Cd3GaN3 (P4/mmm)

Cd3GaN3 was built from Zn3BN3 (P4/mmm; itself made from Ca3BN3 by substitution) by replacing Zn by Mn, then replacing Mn by Cd, then replacing B by Ga.

Method
The geometry is from PBEsol (420 eV cutoff) under symmetry constraints. Values from the machine-learned potential PET-OMat-S and r2SCAN follow a separate relaxation.

Computing times, on virtual CPUs of a shared Intel Xeon (Granite Rapids) server
Method | k-points | One run
PBEsol | 11×11×4 | 42 s on 1 CPU
r2SCAN | 11×11×4 | 40 s on 1 CPU
PET-OMat-S | n/a | under 1 s on 1 CPU
One run is the wall time to compute the 7-atom cell from scratch, at fixed geometry with those k-points, plus any analysis of its bands, orbitals and charges, which differs between methods.

A machine-learned potential finds that this structure, once disturbed, distorts and gains at least 23 meV per atom. The density of states is a broadened average over interpolated bands, and can be 20% or more from the value at the Fermi level itself.

Structure
The crystal is tetragonal (P4/mmm). Its primitive cell in JSON:
{"lattice_angstrom": [[3.3198, 0.0, 0.0], [0.0, 0.0, -3.3198], [0.0, 9.2174, 0.0]], "species": ["Ga", "N", "N", "N", "Cd", "Cd", "Cd"], "fractional": [[0.0, 0.0, 0.5], [0.0, 0.0, 0.6938], [0.0, 0.0, 0.3062], [0.5, 0.5, 0.0], [0.0, 0.0, 0.0], [0.5, 0.5, 0.7529], [0.5, 0.5, 0.2471]]}

Properties
Formation energy (eV/atom): PBEsol gives 0.470, PET-OMat-S gives 0.477, r2SCAN gives 0.410
Volume per atom (Å³): PBEsol gives 14.51, PET-OMat-S gives 15.40, r2SCAN gives 14.83
Bulk modulus (GPa): PBEsol gives 106
Density of states at E_F (states/eV per atom): PBEsol gives 0.13, r2SCAN gives 0.11

It has no band gap in PBEsol, and the states at the Fermi level are mainly N p.

Stability
At 0 K, PBEsol finds no imaginary vibration at the zone centre, though PET-OMat-S finds it unstable against strain. In PBEsol it is unstable against its elements.